Relaxed structures: GdTaO4

In GdTaO4, one Gd atom in 4 was replaced by Ti, Ce or Eu. All runs used one cell of 24 atoms, in which the atoms and the lattice relaxed.

Ti substituting for Gd in GdTaO4 (C2/c), 1 in 4, spin-polarized, relaxed in PBEsol (doubtful):
24
Lattice="-0.2335 -5.4691 -3.8203 -0.2335 5.4691 -3.8203 6.8887 0 -0.0016" pbc="T T T"
O 3.902 -0.309 -6.789
Ta 2.175 1.061 -6.686
O 0.448 -0.309 -6.583
O 1.907 -2.31 -5.236
O 5.399 3.128 -4.994
Gd 3.975 -1.443 -4.765
Ta 0.552 -1.073 -4.779
O 2.281 0.397 -4.808
Gd 0.607 4.026 -4.787
O 5.726 0.327 -4.668
O 6.073 -2.341 -4.559
O 2.675 3.159 -4.316
O 3.753 -3.143 -3.165
O 0.47 2.18 -3.202
O 0.609 -0.408 -2.981
Gd 5.853 -3.987 -2.867
Ta 5.853 1.064 -2.867
Ti 2.408 1.705 -2.866
O 4.208 -0.408 -2.751
O 1.064 -3.143 -2.567
O 4.347 2.18 -2.529
O 5.979 0.327 -1.066
Ta 4.265 -1.073 -0.953
O 2.535 0.397 -0.923

Eu substituting for Gd in GdTaO4 (C2/c), 1 in 4, spin-polarized, relaxed in PBEsol:
24
Lattice="-0.2358 -5.5031 -3.8743 -0.2358 5.5031 -3.8743 7.0015 0 -0.0043" pbc="T T T"
O 4.016 -0.342 -6.931
Ta 2.213 1.09 -6.782
O 0.41 -0.342 -6.632
O 1.957 -2.311 -5.168
O 5.461 3.203 -5.203
O 2.381 0.321 -5
Gd 4.081 -1.458 -4.846
Ta 0.579 -1.094 -4.845
Gd 0.58 4.045 -4.843
O 5.78 0.347 -4.699
O 6.202 -2.3 -4.49
O 2.705 3.192 -4.521
O 3.826 -3.205 -3.26
O 0.317 2.325 -3.247
O 0.736 -0.329 -3.058
Gd 5.949 -4.048 -2.909
Ta 5.949 1.099 -2.909
Eu 2.449 1.446 -2.907
O 4.161 -0.329 -2.757
O 1.071 -3.205 -2.555
O 4.581 2.325 -2.567
O 6.119 0.347 -1.12
Ta 4.318 -1.094 -0.969
O 2.516 0.321 -0.815
